Tetragonal FeCo2Pd from first principles

FeCo2Pd was modelled from MnCo2Ni (Pmm2; itself made from NiFe by substitution) by replacing Ni by Pd, then replacing Mn by Fe.

How was it computed?
Structure relaxed by PBE in the program VASP.

Computing times, on virtual CPUs of a shared Intel Xeon (Granite Rapids) server
Method | k-points | One run
PBE (VASP) | 13×13×5 | 2.6 min on 1 CPU
One run is the wall time to compute the 4-atom cell from scratch, at fixed geometry with those k-points, plus any analysis of its bands, orbitals and charges, which differs between methods.

The density of states is a broadened average over interpolated bands, and can be 20% or more from the value at the Fermi level itself. The Fermi velocity is from interpolated bands, which at times puts it 10 to 20% too low. The spins were started parallel, and another order may lie lower.

Where are the atoms?
The crystal is tetragonal (P4mm). Its primitive cell in extended XYZ format, in Å:
4
Lattice="1.8641 0 1.8641 1.8641 0 -1.8641 0 7.1201 0" pbc="T T T"
Fe 0 3.694 0
Co 0 6.95 0
Co 1.864 5.4 0
Pd 1.864 1.755 0

What does the calculation predict?
Property | PBE
Formation energy (eV/atom) | 0.016
Spin moment per atom (μB) | 1.63
Volume per atom (Å³) | 12.37
Density of states at E_F (states/eV per atom) | 0.86
Mean Fermi velocity (10⁵ m/s) | 3.3

It has no band gap in PBE, and the states at the Fermi level are mainly Co d and Fe d. The machine-learned potential SevenNet-0 has no result, as it relaxes the crystal to another structure.